Relaxed structures: Rh4NiSi2

In Rh4NiSi2, every Ni atom was replaced by Co, Pd or Pt. Each began in the structure of Rh4NiSi2, and the atoms and the lattice relaxed within its symmetry.

Rh4NiSi2 (R-3m), relaxed in vdW-DF3-opt1 (Quantum ESPRESSO):
{"group": "R-3m", "cell": {"a": 4.039, "c": 19.781}, "sites": [["Ni", "3a", 0, 0, 0], ["Rh", "6c", 0, 0, 0.1261], ["Rh", "6c", 0, 0, 0.3769], ["Si", "6c", 0, 0, 0.248]]}

Rh4NiSi2 (R-3m), relaxed in HSE06 (our DFT code):
{"group": "R-3m", "cell": {"a": 4.014, "c": 19.683}, "sites": [["Ni", "3a", 0, 0, 0], ["Rh", "6c", 0, 0, 0.1265], ["Rh", "6c", 0, 0, 0.3771], ["Si", "6c", 0, 0, 0.2478]]}

Rh4CoSi2 (R-3m), spin-polarized, relaxed in PBEsol (our DFT code):
{"group": "R-3m", "cell": {"a": 4.028, "c": 19.787}, "sites": [["Co", "3a", 0, 0, 0], ["Rh", "6c", 0, 0, 0.1258], ["Rh", "6c", 0, 0, 0.3759], ["Si", "6c", 0, 0, 0.2472]]}

Rh4PdSi2 (R-3m), unstable to distortion according to a learned potential, relaxed in PBEsol (our DFT code):
{"group": "R-3m", "cell": {"a": 4.045, "c": 20.561}, "sites": [["Pd", "3a", 0, 0, 0], ["Rh", "6c", 0, 0, 0.1292], ["Rh", "6c", 0, 0, 0.3883], ["Si", "6c", 0, 0, 0.2458]]}

Rh4PtSi2 (R-3m), unstable to distortion according to a learned potential, relaxed in PBEsol (our DFT code):
{"group": "R-3m", "cell": {"a": 4.031, "c": 21.029}, "sites": [["Pt", "3a", 0, 0, 0], ["Rh", "6c", 0, 0, 0.1289], ["Rh", "6c", 0, 0, 0.3912], ["Si", "6c", 0, 0, 0.2432]]}

Rh4PtSi2 (R-3m), unstable to distortion according to a learned potential, relaxed in vdW-DF3-opt1 (Quantum ESPRESSO):
{"group": "R-3m", "cell": {"a": 4.035, "c": 21.336}, "sites": [["Pt", "3a", 0, 0, 0], ["Rh", "6c", 0, 0, 0.129], ["Rh", "6c", 0, 0, 0.3917], ["Si", "6c", 0, 0, 0.2419]]}

Rh4PtSi2 (R-3m), unstable to distortion according to a learned potential, relaxed in HSE06 (our DFT code):
{"group": "R-3m", "cell": {"a": 4.015, "c": 21.211}, "sites": [["Pt", "3a", 0, 0, 0], ["Rh", "6c", 0, 0, 0.1294], ["Rh", "6c", 0, 0, 0.3916], ["Si", "6c", 0, 0, 0.2417]]}

Rh4PtSi2 (R-3m), held on the lattice of Rh4NiSi2, relaxed in r2SCAN (our DFT code):
{"group": "R-3m", "cell": {"a": 4.034, "c": 19.745}, "sites": [["Pt", "3a", 0, 0, 0], ["Rh", "6c", 0, 0, 0.1308], ["Rh", "6c", 0, 0, 0.3908], ["Si", "6c", 0, 0, 0.2491]]}

Rh4PtSi2 (R-3m), held on the lattice of Rh4NiSi2, relaxed in PBEsol (our DFT code):
{"group": "R-3m", "cell": {"a": 4.022, "c": 19.673}, "sites": [["Pt", "3a", 0, 0, 0], ["Rh", "6c", 0, 0, 0.1309], ["Rh", "6c", 0, 0, 0.3911], ["Si", "6c", 0, 0, 0.2499]]}
